Relaxed structures: C14H18Au2Cl4N2

Biaxial strain was applied to C14H18Au2Cl4N2 in the (001) plane. Positive strain is tensile. The atoms and the rest of the lattice relaxed, so that the only stress is the imposed one.

C14H18Au2Cl4N2 (C2/m), unstable to distortion according to a learned potential, relaxed in HSE06+D3 (VASP):
{"group": "C2/m", "cell": {"a": 17.626, "b": 6.796, "c": 8.139, "beta": 109.99}, "sites": [["Au", "2c", 0, 0, 0.5], ["Au", "2d", 0, 0.5, 0.5], ["C", "4i", 0.0749, 0.5, 0.9166], ["C", "4i", 0.139, 0.5, 0.8362], ["C", "4i", 0.1584, 0.5, 0.3971], ["C", "4i", 0.1788, 0.5, 0.5903], ["C", "4i", 0.2189, 0.5, 0.945], ["C", "4i", 0.2198, 0, 0.1245], ["C", "4i", 0.2405, 0, 0.304], ["Cl", "4i", 0.0151, 0, 0.2311], ["Cl", "4i", 0.1371, 0, 0.6311], ["H", "4i", 0.015, 0.5, 0.8181], ["H", "4i", 0.0936, 0.5, 0.3295], ["H", "4i", 0.1572, 0, 0.0393], ["H", "4i", 0.1948, 0, 0.3652], ["H", "4i", 0.2324, 0.5, 0.0849], ["H", "8j", 0.0803, 0.3695, 0.9981], ["H", "8j", 0.1838, 0.3701, 0.3564], ["N", "4i", 0.1195, 0.5, 0.6603]]}

C14H18Au2Cl4N2 (C2/m), unstable to distortion according to a learned potential, relaxed in rVV10 (our DFT code):
{"group": "C2/m", "cell": {"a": 17.622, "b": 6.607, "c": 8.063, "beta": 109.41}, "sites": [["Au", "2c", 0, 0, 0.5], ["Au", "2d", 0, 0.5, 0.5], ["C", "4i", 0.0752, 0.5, 0.9235], ["C", "4i", 0.14, 0.5, 0.8415], ["C", "4i", 0.1604, 0.5, 0.3946], ["C", "4i", 0.1808, 0.5, 0.5905], ["C", "4i", 0.218, 0, 0.1206], ["C", "4i", 0.2201, 0.5, 0.9506], ["C", "4i", 0.2384, 0, 0.3027], ["Cl", "4i", 0.0166, 0, 0.2216], ["Cl", "4i", 0.1399, 0, 0.6351], ["H", "4i", 0.0153, 0.5, 0.8242], ["H", "4i", 0.0954, 0.5, 0.327], ["H", "4i", 0.1552, 0, 0.035], ["H", "4i", 0.1922, 0, 0.3651], ["H", "4i", 0.2334, 0.5, 0.0924], ["H", "8j", 0.0803, 0.365, 0.0063], ["H", "8j", 0.186, 0.3656, 0.3527], ["N", "4i", 0.1208, 0.5, 0.6626]]}

C14H18Au2Cl4N2 (C2/m), unstable to distortion according to a learned potential, relaxed in r2SCAN+D3(BJ) (our DFT code):
{"group": "C2/m", "cell": {"a": 17.565, "b": 6.613, "c": 8.041, "beta": 109.47}, "sites": [["Au", "2c", 0, 0, 0.5], ["Au", "2d", 0, 0.5, 0.5], ["C", "4i", 0.0738, 0.5, 0.9207], ["C", "4i", 0.1384, 0.5, 0.8394], ["C", "4i", 0.1593, 0.5, 0.3954], ["C", "4i", 0.1793, 0.5, 0.5904], ["C", "4i", 0.2183, 0.5, 0.9489], ["C", "4i", 0.2199, 0, 0.1216], ["C", "4i", 0.2402, 0, 0.3031], ["Cl", "4i", 0.0175, 0, 0.2275], ["Cl", "4i", 0.1379, 0, 0.6357], ["H", "4i", 0.0142, 0.5, 0.8216], ["H", "4i", 0.0945, 0.5, 0.3278], ["H", "4i", 0.1573, 0, 0.036], ["H", "4i", 0.1942, 0, 0.3653], ["H", "4i", 0.2312, 0.5, 0.09], ["H", "8j", 0.079, 0.3662, 0.0032], ["H", "8j", 0.185, 0.3668, 0.3542], ["N", "4i", 0.1193, 0.5, 0.6614]]}

C14H18Au2Cl4N2 (C2/m), -0.75% biaxial strain in the (001) plane, relaxed in HSE06+D3 (VASP):
{"group": "C2/m", "cell": {"a": 17.489, "b": 6.748, "c": 8.176, "beta": 110.09}, "sites": [["Au", "2c", 0, 0, 0.5], ["Au", "2d", 0, 0.5, 0.5], ["C", "4i", 0.0752, 0.5, 0.9159], ["C", "4i", 0.1398, 0.5, 0.8361], ["C", "4i", 0.1595, 0.5, 0.3994], ["C", "4i", 0.1801, 0.5, 0.5918], ["C", "4i", 0.2178, 0, 0.1238], ["C", "4i", 0.2203, 0.5, 0.9449], ["C", "4i", 0.2386, 0, 0.3026], ["Cl", "4i", 0.0151, 0, 0.2322], ["Cl", "4i", 0.1381, 0, 0.6313], ["H", "4i", 0.0148, 0.5, 0.8179], ["H", "4i", 0.0941, 0.5, 0.3319], ["H", "4i", 0.1547, 0, 0.0387], ["H", "4i", 0.1924, 0, 0.3632], ["H", "4i", 0.2339, 0.5, 0.0842], ["H", "8j", 0.0807, 0.3687, 0.9971], ["H", "8j", 0.1851, 0.3692, 0.359], ["N", "4i", 0.1202, 0.5, 0.6611]]}

C14H18Au2Cl4N2 (C2/m), -0.75% biaxial strain in the (001) plane, relaxed in rVV10 (our DFT code):
{"group": "C2/m", "cell": {"a": 17.485, "b": 6.558, "c": 8.095, "beta": 109.33}, "sites": [["Au", "2c", 0, 0, 0.5], ["Au", "2d", 0, 0.5, 0.5], ["C", "4i", 0.0748, 0.5, 0.9225], ["C", "4i", 0.1402, 0.5, 0.8413], ["C", "4i", 0.1618, 0.5, 0.397], ["C", "4i", 0.1819, 0.5, 0.592], ["C", "4i", 0.2166, 0, 0.12], ["C", "4i", 0.2209, 0.5, 0.9503], ["C", "4i", 0.2367, 0, 0.3012], ["Cl", "4i", 0.017, 0, 0.223], ["Cl", "4i", 0.1408, 0, 0.6352], ["H", "4i", 0.0145, 0.5, 0.8236], ["H", "4i", 0.0963, 0.5, 0.3295], ["H", "4i", 0.1534, 0, 0.0345], ["H", "4i", 0.19, 0, 0.3628], ["H", "4i", 0.2339, 0.5, 0.0913], ["H", "8j", 0.0799, 0.364, 0.005], ["H", "8j", 0.1877, 0.3647, 0.3554], ["N", "4i", 0.1213, 0.5, 0.6633]]}

C14H18Au2Cl4N2 (C2/m), -0.75% biaxial strain in the (001) plane, relaxed in r2SCAN+D3(BJ) (our DFT code):
{"group": "C2/m", "cell": {"a": 17.437, "b": 6.563, "c": 8.065, "beta": 109.41}, "sites": [["Au", "2c", 0, 0, 0.5], ["Au", "2d", 0, 0.5, 0.5], ["C", "4i", 0.0732, 0.5, 0.9203], ["C", "4i", 0.1385, 0.5, 0.8397], ["C", "4i", 0.1606, 0.5, 0.3981], ["C", "4i", 0.1803, 0.5, 0.5923], ["C", "4i", 0.2187, 0, 0.12], ["C", "4i", 0.2188, 0.5, 0.9495], ["C", "4i", 0.2386, 0, 0.3008], ["Cl", "4i", 0.0176, 0, 0.2283], ["Cl", "4i", 0.1388, 0, 0.6351], ["H", "4i", 0.0133, 0.5, 0.8213], ["H", "4i", 0.0954, 0.5, 0.3303], ["H", "4i", 0.1558, 0, 0.0342], ["H", "4i", 0.1921, 0, 0.3622], ["H", "4i", 0.2313, 0.5, 0.09], ["H", "8j", 0.0784, 0.3652, 0.0026], ["H", "8j", 0.1867, 0.3658, 0.3573], ["N", "4i", 0.1197, 0.5, 0.6625]]}

C14H18Au2Cl4N2 (C2/m), +0.75% biaxial strain in the (001) plane, relaxed in HSE06+D3 (VASP):
{"group": "C2/m", "cell": {"a": 17.752, "b": 6.85, "c": 8.111, "beta": 110.23}, "sites": [["Au", "2c", 0, 0, 0.5], ["Au", "2d", 0, 0.5, 0.5], ["C", "4i", 0.0756, 0.5, 0.9182], ["C", "4i", 0.1391, 0.5, 0.8372], ["C", "4i", 0.1571, 0.5, 0.3958], ["C", "4i", 0.1779, 0.5, 0.59], ["C", "4i", 0.2187, 0.5, 0.9464], ["C", "4i", 0.2207, 0, 0.1236], ["C", "4i", 0.2417, 0, 0.3041], ["Cl", "4i", 0.015, 0, 0.2302], ["Cl", "4i", 0.1364, 0, 0.6318], ["H", "4i", 0.016, 0.5, 0.8192], ["H", "4i", 0.0926, 0.5, 0.3282], ["H", "4i", 0.1583, 0, 0.0381], ["H", "4i", 0.1965, 0, 0.3657], ["H", "4i", 0.2325, 0.5, 0.087], ["H", "8j", 0.0811, 0.3705, 0.9999], ["H", "8j", 0.1821, 0.3711, 0.3548], ["N", "4i", 0.1192, 0.5, 0.6605]]}

C14H18Au2Cl4N2 (C2/m), +0.75% biaxial strain in the (001) plane, relaxed in rVV10 (our DFT code):
{"group": "C2/m", "cell": {"a": 17.749, "b": 6.657, "c": 8.045, "beta": 109.5}, "sites": [["Au", "2c", 0, 0, 0.5], ["Au", "2d", 0, 0.5, 0.5], ["C", "4i", 0.0753, 0.5, 0.9234], ["C", "4i", 0.1396, 0.5, 0.8412], ["C", "4i", 0.1593, 0.5, 0.3929], ["C", "4i", 0.1798, 0.5, 0.5893], ["C", "4i", 0.2193, 0.5, 0.9505], ["C", "4i", 0.2194, 0, 0.1211], ["C", "4i", 0.2399, 0, 0.3038], ["Cl", "4i", 0.0162, 0, 0.221], ["Cl", "4i", 0.1391, 0, 0.635], ["H", "4i", 0.0157, 0.5, 0.8237], ["H", "4i", 0.0947, 0.5, 0.3252], ["H", "4i", 0.157, 0, 0.0355], ["H", "4i", 0.1941, 0, 0.3665], ["H", "4i", 0.2327, 0.5, 0.0927], ["H", "8j", 0.0804, 0.366, 0.0063], ["H", "8j", 0.1847, 0.3666, 0.3509], ["N", "4i", 0.1203, 0.5, 0.6619]]}

C14H18Au2Cl4N2 (C2/m), +0.75% biaxial strain in the (001) plane, relaxed in r2SCAN+D3(BJ) (our DFT code):
{"group": "C2/m", "cell": {"a": 17.7, "b": 6.662, "c": 8.019, "beta": 109.62}, "sites": [["Au", "2c", 0, 0, 0.5], ["Au", "2d", 0, 0.5, 0.5], ["C", "4i", 0.0739, 0.5, 0.9217], ["C", "4i", 0.138, 0.5, 0.8401], ["C", "4i", 0.158, 0.5, 0.3944], ["C", "4i", 0.1782, 0.5, 0.5901], ["C", "4i", 0.2174, 0.5, 0.9499], ["C", "4i", 0.2214, 0, 0.1208], ["C", "4i", 0.2417, 0, 0.303], ["Cl", "4i", 0.0171, 0, 0.2267], ["Cl", "4i", 0.1371, 0, 0.6355], ["H", "4i", 0.0147, 0.5, 0.822], ["H", "4i", 0.0937, 0.5, 0.3266], ["H", "4i", 0.1592, 0, 0.0349], ["H", "4i", 0.1961, 0, 0.3656], ["H", "4i", 0.2304, 0.5, 0.0916], ["H", "8j", 0.0791, 0.3671, 0.0044], ["H", "8j", 0.1835, 0.3677, 0.3531], ["N", "4i", 0.1188, 0.5, 0.6614]]}

C14H18Au2Cl4N2 (C2/m), +1.5% biaxial strain in the (001) plane, relaxed in HSE06+D3 (VASP):
{"group": "C2/m", "cell": {"a": 17.884, "b": 6.9, "c": 8.128, "beta": 110.61}, "sites": [["Au", "2c", 0, 0, 0.5], ["Au", "2d", 0, 0.5, 0.5], ["C", "4i", 0.0757, 0.5, 0.9177], ["C", "4i", 0.1388, 0.5, 0.8377], ["C", "4i", 0.1564, 0.5, 0.3969], ["C", "4i", 0.1772, 0.5, 0.5911], ["C", "4i", 0.2181, 0.5, 0.9476], ["C", "4i", 0.2217, 0, 0.1218], ["C", "4i", 0.2428, 0, 0.3023], ["Cl", "4i", 0.0115, 0, 0.2278], ["Cl", "4i", 0.1362, 0, 0.6266], ["H", "4i", 0.0163, 0.5, 0.8182], ["H", "4i", 0.0922, 0.5, 0.3284], ["H", "4i", 0.1596, 0, 0.0357], ["H", "4i", 0.1979, 0, 0.3634], ["H", "4i", 0.232, 0.5, 0.0882], ["H", "8j", 0.0812, 0.3715, 0.9994], ["H", "8j", 0.1813, 0.372, 0.3564], ["N", "4i", 0.1188, 0.5, 0.6609]]}

C14H18Au2Cl4N2 (C2/m), +1.5% biaxial strain in the (001) plane, relaxed in rVV10 (our DFT code):
{"group": "C2/m", "cell": {"a": 17.881, "b": 6.706, "c": 8.03, "beta": 109.78}, "sites": [["Au", "2c", 0, 0, 0.5], ["Au", "2d", 0, 0.5, 0.5], ["C", "4i", 0.0756, 0.5, 0.9246], ["C", "4i", 0.1394, 0.5, 0.8425], ["C", "4i", 0.1583, 0.5, 0.3929], ["C", "4i", 0.1789, 0.5, 0.5899], ["C", "4i", 0.2188, 0.5, 0.9523], ["C", "4i", 0.2205, 0, 0.1192], ["C", "4i", 0.2411, 0, 0.3026], ["Cl", "4i", 0.0148, 0, 0.2194], ["Cl", "4i", 0.1385, 0, 0.6331], ["H", "4i", 0.0163, 0.5, 0.8242], ["H", "4i", 0.094, 0.5, 0.3247], ["H", "4i", 0.1583, 0, 0.033], ["H", "4i", 0.1957, 0, 0.3654], ["H", "4i", 0.2323, 0.5, 0.095], ["H", "8j", 0.0807, 0.3669, 0.0077], ["H", "8j", 0.1835, 0.3675, 0.3508], ["N", "4i", 0.1199, 0.5, 0.6624]]}

C14H18Au2Cl4N2 (C2/m), +1.5% biaxial strain in the (001) plane, relaxed in r2SCAN+D3(BJ) (our DFT code):
{"group": "C2/m", "cell": {"a": 17.832, "b": 6.712, "c": 8.013, "beta": 109.88}, "sites": [["Au", "2c", 0, 0, 0.5], ["Au", "2d", 0, 0.5, 0.5], ["C", "4i", 0.0741, 0.5, 0.9221], ["C", "4i", 0.1377, 0.5, 0.8408], ["C", "4i", 0.157, 0.5, 0.3943], ["C", "4i", 0.1772, 0.5, 0.5904], ["C", "4i", 0.2168, 0.5, 0.951], ["C", "4i", 0.2225, 0, 0.1197], ["C", "4i", 0.243, 0, 0.3023], ["Cl", "4i", 0.0156, 0, 0.2253], ["Cl", "4i", 0.1366, 0, 0.6335], ["H", "4i", 0.0152, 0.5, 0.822], ["H", "4i", 0.093, 0.5, 0.326], ["H", "4i", 0.1607, 0, 0.0333], ["H", "4i", 0.1978, 0, 0.3648], ["H", "4i", 0.2299, 0.5, 0.093], ["H", "8j", 0.0794, 0.3681, 0.005], ["H", "8j", 0.1823, 0.3686, 0.353], ["N", "4i", 0.1183, 0.5, 0.6617]]}

C14H18Au2Cl4N2 (C2/m), +1.5% biaxial strain in the (001) plane, other dimensions held, relaxed in HSE06+D3 (VASP):
{"group": "C2/m", "cell": {"a": 17.886, "b": 6.9, "c": 8.163, "beta": 110.46}, "sites": [["Au", "2c", 0, 0, 0.5], ["Au", "2d", 0, 0.5, 0.5], ["C", "4i", 0.0761, 0.5, 0.9161], ["C", "4i", 0.1389, 0.5, 0.8353], ["C", "4i", 0.1557, 0.5, 0.3957], ["C", "4i", 0.1768, 0.5, 0.589], ["C", "4i", 0.2182, 0.5, 0.9438], ["C", "4i", 0.2219, 0, 0.1262], ["C", "4i", 0.2432, 0, 0.3058], ["Cl", "4i", 0.0148, 0, 0.2319], ["Cl", "4i", 0.1357, 0, 0.6318], ["H", "4i", 0.0167, 0.5, 0.8178], ["H", "4i", 0.0916, 0.5, 0.3283], ["H", "4i", 0.1597, 0, 0.0413], ["H", "4i", 0.1984, 0, 0.3673], ["H", "4i", 0.2323, 0.5, 0.0838], ["H", "8j", 0.0817, 0.3715, 0.9975], ["H", "8j", 0.1805, 0.372, 0.3549], ["N", "4i", 0.1187, 0.5, 0.6594]]}

C14H18Au2Cl4N2 (C2/m), +1.5% biaxial strain in the (001) plane, other dimensions held, relaxed in rVV10 (our DFT code):
{"group": "C2/m", "cell": {"a": 17.883, "b": 6.706, "c": 8.078, "beta": 109.67}, "sites": [["Au", "2c", 0, 0, 0.5], ["Au", "2d", 0, 0.5, 0.5], ["C", "4i", 0.0762, 0.5, 0.9223], ["C", "4i", 0.1396, 0.5, 0.8395], ["C", "4i", 0.1577, 0.5, 0.3915], ["C", "4i", 0.1786, 0.5, 0.5874], ["C", "4i", 0.2191, 0.5, 0.9477], ["C", "4i", 0.2204, 0, 0.1245], ["C", "4i", 0.2414, 0, 0.3067], ["Cl", "4i", 0.0168, 0, 0.223], ["Cl", "4i", 0.1382, 0, 0.6366], ["H", "4i", 0.0168, 0.5, 0.8234], ["H", "4i", 0.0935, 0.5, 0.3244], ["H", "4i", 0.1583, 0, 0.0396], ["H", "4i", 0.1962, 0, 0.3699], ["H", "4i", 0.2329, 0.5, 0.0896], ["H", "8j", 0.0815, 0.367, 0.0051], ["H", "8j", 0.1828, 0.3676, 0.3493], ["N", "4i", 0.1199, 0.5, 0.6605]]}

C14H18Au2Cl4N2 (C2/m), +1.5% biaxial strain in the (001) plane, other dimensions held, relaxed in r2SCAN+D3(BJ) (our DFT code):
{"group": "C2/m", "cell": {"a": 17.834, "b": 6.712, "c": 8.052, "beta": 109.78}, "sites": [["Au", "2c", 0, 0, 0.5], ["Au", "2d", 0, 0.5, 0.5], ["C", "4i", 0.0744, 0.5, 0.9202], ["C", "4i", 0.1378, 0.5, 0.8385], ["C", "4i", 0.1566, 0.5, 0.3935], ["C", "4i", 0.177, 0.5, 0.5888], ["C", "4i", 0.2168, 0.5, 0.9476], ["C", "4i", 0.2226, 0, 0.1234], ["C", "4i", 0.2432, 0, 0.3051], ["Cl", "4i", 0.0171, 0, 0.2281], ["Cl", "4i", 0.1363, 0, 0.6359], ["H", "4i", 0.0154, 0.5, 0.821], ["H", "4i", 0.0927, 0.5, 0.3261], ["H", "4i", 0.1608, 0, 0.038], ["H", "4i", 0.1982, 0, 0.3678], ["H", "4i", 0.2301, 0.5, 0.0889], ["H", "8j", 0.0797, 0.3681, 0.0027], ["H", "8j", 0.1818, 0.3686, 0.3523], ["N", "4i", 0.1182, 0.5, 0.6603]]}
